Relaxed structures: LaYGeI2

Sheets with different numbers of (0001) layers were taken from layered LaYGeI2, stacked as in the bulk. Each sheet stands free in vacuum, and its atoms and in-plane lattice relaxed.

A sheet of LaYGeI2 (R3m), 1 layer, relaxed in PBE+D3(BJ) (VASP):
5
Lattice="4.3106 0 0 -2.1553 3.7331 0 0 0 20.2883" pbc="T T F"
I 2.155 1.244 6.484
Y 0 2.489 8.43
Ge 0 0 9.969
La 2.155 1.244 11.666
I 0 2.489 13.799

A sheet of LaYGeI2 (R3m), 2 layers, relaxed in PBE+D3(BJ) (VASP):
10
Lattice="4.3088 0 0 -2.1544 3.7315 0 0 0 30.8661" pbc="T T F"
I 2.154 1.244 6.473
Y 0 2.488 8.42
Ge 0 0 9.959
La 2.154 1.244 11.655
I 0 2.488 13.779
I 0 0 17.083
Y 2.154 1.244 19.019
Ge 0 2.488 20.557
La 0 0 22.253
I 2.154 1.244 24.387
